ScCoTe (P-43m)

ScCoTe was derived from ScCoTe (F-43m) by rearranging the Sc and Te atoms into a pattern of space group P-43m.

How was it computed?
VASP relaxed the cell in PBEsol, with PBE PAW potentials (Sc_sv, Co, Te), a 450 eV cutoff, Gaussian smearing of 0.1 eV. A copy was also relaxed with the machine-learned potential SevenNet-l3i5.

Computing times, on virtual CPUs of a shared server
Method | k-points | One run
PBEsol (VASP) | 5×5×5 | 3.2 min on 1 CPU
SevenNet-l3i5 | n/a | under 1 s on 1 CPU
One run is the wall time to compute the 12-atom cell from scratch, at fixed geometry with those k-points, plus any analysis of its bands, orbitals and charges, which differs between methods.

The density of states is a broadened average over interpolated bands, and can be 20% or more from the value at the Fermi level itself. The orbitals' densities at the program's own Fermi level add up to more than the PBEsol density of states. Two such values in three are over 10% too low, and some by half. The properties listed below are for a state with no moment on Co.

Where are the atoms?
{"space_group": "P-43m (No. 215)", "abc_angstrom": [6.122, 6.122, 6.122], "angles": [90, 90, 90], "sites": [["Sc", "3d", 0, 0, 0.5], ["Te", "1b", 0.5, 0.5, 0.5], ["Co", "4e", 0.2558, 0.2558, 0.2558], ["Te", "3c", 0, 0.5, 0.5], ["Sc", "1a", 0, 0, 0]]}

What does the calculation predict?
Formation energy (eV/atom): PBEsol gives −0.330, SevenNet-l3i5 gives −0.337
Volume per atom (Å³): PBEsol gives 19.12, SevenNet-l3i5 gives 19.63
Density of states within 0.4 eV of E_F (states/eV per atom): PBEsol gives 0.61

It has no band gap in PBEsol. In Quantum ESPRESSO, PBEsol gives a formation energy of −0.288 eV/atom. Local-orbital PBEsol in the program SIESTA disagrees on the formation energy, giving −0.199 eV/atom.

What is known of its stability?
At 0 K, SevenNet-l3i5 finds a vibration that is very soft or unstable. In PBEsol another ordering, of space group F-43m, lies 533 meV/atom lower.